Hexagonal Zr9Cr4Si from first principles

The starting structure is that of Hf9Mo4Si (P63/mmc), with Mo replaced by Cr, and Hf replaced by Zr.

VASP relaxed the atoms and the lattice in PBE, with PBE PAW potentials (Si, Cr_pv, Zr_sv), a 520 eV cutoff, Gaussian smearing of 0.1 eV and 4×4×3 k-points along the computed cell's own vectors. The spins are collinear and spin–orbit coupling is left out, so no moment has an orbital part. An atom's moment is the part within a sphere round it, so the atoms' moments needn't add up to the cell's.

Computing times, on virtual CPUs of a shared server
Method | k-points | Work | Runs | Total CPU time
PBE (VASP) | 4×4×3 | 1 cell of 28 atoms, relaxed | 4 | 8.8 h
A total includes any relaxation, mostly from another method's geometry, and further runs for band edges, spin states, other properties or references, whose cells and meshes can differ.

The PBE formation energy is against the pure elements, each relaxed by the same method, and has no fitted corrections. In a test on known compounds, such values lay typically 0.05 eV per atom from measured enthalpies, and over 0.18 in one case of ten. It doesn't show whether the crystal is stable against other compounds.

The crystal is hexagonal, P63/mmc (No. 194), with a = 8.558 Å, c = 8.501 Å. These and the sites are of the conventional cell, and the computed one has 28 atoms.

Element | Site | Position | Spin moment in PBE (μB)
Si | 2c | 1/3, 2/3, 1/4 | 0.00
Cr | 6h | 0.1978, 0.0989, 1/4 | 0.00
Cr | 2a | 0, 0, 0 | 0.00
Zr | 12k | 0.1931, 0.3862, 0.0455 | 0.00
Zr | 6h | 0.5373, 0.0745, 1/4 | 0.00

Property | Method and value
Net spin moment of the 28-atom cell | PBE gives 0.00 μB
Formation energy | PBE gives −0.073 eV/atom
Volume | PBE gives 19.26 Å³ per atom

In PBE the state given has no atom with a moment of 0.1 μB or more, and no gap or one of under 0.1 eV. Its spins started with sizes of 3 μB on Cr. The crystal was first relaxed from a start with parallel spins, and two other patterns of signs were then tried at that geometry. Both ended with much the same moments as the first. An order that wasn't tried may lie lower. The relaxation kept the symmetry of the atoms and their starting spins. Any distortions of under 0.02 Å were then averaged out.